Relaxed structures: WIr3

In WIr3, one W atom in 6 was replaced by Zr, Cd or In. All runs used one cell of 24 atoms, in which the atoms and the lattice relaxed.

Zr substituting for W in WIr3 (P63/mmc), 1 in 6, relaxed in r2SCAN:
{"group": "R32", "cell": {"a": 9.572, "c": 13.252}, "sites": [["Ir", "9d", 0, 0.8335, 0], ["Ir", "9e", 0, 0.5005, 0.5], ["Ir", "18f", 0.0003, 0.8298, 0.6688], ["Ir", "18f", 0.0043, 0.5018, 0.8327], ["W", "6c", 0, 0, 0.1679], ["W", "9d", 0, 0.335, 0], ["Zr", "3b", 0, 0, 0.5]]}

Zr substituting for W in WIr3 (P63/mmc), 1 in 6, relaxed in PBEsol:
{"group": "R32", "cell": {"a": 9.535, "c": 13.206}, "sites": [["Ir", "9d", 0, 0.8334, 0], ["Ir", "9e", 0, 0.5005, 0.5], ["Ir", "18f", 0.0003, 0.83, 0.6687], ["Ir", "18f", 0.0039, 0.5018, 0.8327], ["W", "6c", 0, 0, 0.1678], ["W", "9d", 0, 0.3349, 0], ["Zr", "3b", 0, 0, 0.5]]}

Zr substituting for W in WIr3 (P63/mmc), 1 in 6, relaxed in r2SCAN+rVV10:
{"group": "R32", "cell": {"a": 9.544, "c": 13.22}, "sites": [["Ir", "9d", 0, 0.5005, 0], ["Ir", "9e", 0, 0.8334, 0.5], ["Ir", "18f", 0.0003, 0.8299, 0.1688], ["Ir", "18f", 0.0042, 0.5019, 0.3327], ["W", "6c", 0, 0, 0.3322], ["W", "9e", 0, 0.3349, 0.5], ["Zr", "3a", 0, 0, 0]]}

Zr substituting for W in WIr3 (P63/mmc), 1 in 6, relaxed in HSE06:
{"group": "R32", "cell": {"a": 9.53, "c": 13.187}, "sites": [["Ir", "9d", 0, 0.8333, 0], ["Ir", "9e", 0, 0.5005, 0.5], ["Ir", "18f", 0.0003, 0.8297, 0.6689], ["Ir", "18f", 0.0042, 0.5018, 0.8327], ["W", "6c", 0, 0, 0.1679], ["W", "9d", 0, 0.335, 0], ["Zr", "3b", 0, 0, 0.5]]}

Cd substituting for W in WIr3 (P63/mmc), 1 in 6, relaxed in r2SCAN:
{"group": "R32", "cell": {"a": 9.551, "c": 13.274}, "sites": [["Cd", "3a", 0, 0, 0], ["Ir", "9d", 0, 0.5015, 0], ["Ir", "9e", 0, 0.8328, 0.5], ["Ir", "18f", 0.0004, 0.8299, 0.1701], ["Ir", "18f", 0.0055, 0.5028, 0.3326], ["W", "6c", 0, 0, 0.331], ["W", "9e", 0, 0.3346, 0.5]]}

Cd substituting for W in WIr3 (P63/mmc), 1 in 6, relaxed in PBEsol:
{"group": "R32", "cell": {"a": 9.515, "c": 13.228}, "sites": [["Cd", "3b", 0, 0, 0.5], ["Ir", "9d", 0, 0.8327, 0], ["Ir", "9e", 0, 0.5014, 0.5], ["Ir", "18f", 0.0003, 0.83, 0.6699], ["Ir", "18f", 0.0052, 0.5028, 0.8326], ["W", "6c", 0, 0, 0.1688], ["W", "9d", 0, 0.3345, 0]]}

Cd substituting for W in WIr3 (P63/mmc), 1 in 6, relaxed in r2SCAN+rVV10:
{"group": "R32", "cell": {"a": 9.523, "c": 13.24}, "sites": [["Cd", "3b", 0, 0, 0.5], ["Ir", "9d", 0, 0.8329, 0], ["Ir", "9e", 0, 0.5014, 0.5], ["Ir", "18f", 0.0003, 0.8299, 0.67], ["Ir", "18f", 0.0053, 0.5027, 0.8326], ["W", "6c", 0, 0, 0.1689], ["W", "9d", 0, 0.3346, 0]]}

Cd substituting for W in WIr3 (P63/mmc), 1 in 6, relaxed in HSE06:
{"group": "R32", "cell": {"a": 9.509, "c": 13.214}, "sites": [["Cd", "3a", 0, 0, 0], ["Ir", "9d", 0, 0.5016, 0], ["Ir", "9e", 0, 0.8326, 0.5], ["Ir", "18f", 0.0004, 0.8298, 0.1702], ["Ir", "18f", 0.0057, 0.503, 0.3326], ["W", "6c", 0, 0, 0.3308], ["W", "9e", 0, 0.3346, 0.5]]}

In substituting for W in WIr3 (P63/mmc), 1 in 6, relaxed in r2SCAN:
{"group": "R32", "cell": {"a": 9.561, "c": 13.267}, "sites": [["In", "3b", 0, 0, 0.5], ["Ir", "9d", 0, 0.8331, 0], ["Ir", "9e", 0, 0.5013, 0.5], ["Ir", "18f", 0.0003, 0.8298, 0.6697], ["Ir", "18f", 0.0059, 0.5026, 0.8327], ["W", "6c", 0, 0, 0.1688], ["W", "9d", 0, 0.3341, 0]]}

In substituting for W in WIr3 (P63/mmc), 1 in 6, relaxed in PBEsol:
{"group": "R32", "cell": {"a": 9.526, "c": 13.223}, "sites": [["In", "3b", 0, 0, 0.5], ["Ir", "9d", 0, 0.833, 0], ["Ir", "9e", 0, 0.5013, 0.5], ["Ir", "18f", 0.0003, 0.8298, 0.6696], ["Ir", "18f", 0.0057, 0.5026, 0.8327], ["W", "6c", 0, 0, 0.1687], ["W", "9d", 0, 0.3341, 0]]}

In substituting for W in WIr3 (P63/mmc), 1 in 6, relaxed in r2SCAN+rVV10:
{"group": "R32", "cell": {"a": 9.534, "c": 13.232}, "sites": [["In", "3a", 0, 0, 0], ["Ir", "9d", 0, 0.5013, 0], ["Ir", "9e", 0, 0.833, 0.5], ["Ir", "18f", 0.0004, 0.8299, 0.1696], ["Ir", "18f", 0.0057, 0.5026, 0.3327], ["W", "6c", 0, 0, 0.3313], ["W", "9e", 0, 0.3341, 0.5]]}

In substituting for W in WIr3 (P63/mmc), 1 in 6, relaxed in HSE06:
{"group": "R32", "cell": {"a": 9.519, "c": 13.205}, "sites": [["In", "3b", 0, 0, 0.5], ["Ir", "9d", 0, 0.8329, 0], ["Ir", "9e", 0, 0.5015, 0.5], ["Ir", "18f", 0.0004, 0.8297, 0.6698], ["Ir", "18f", 0.006, 0.5027, 0.8327], ["W", "6c", 0, 0, 0.1689], ["W", "9d", 0, 0.3341, 0]]}
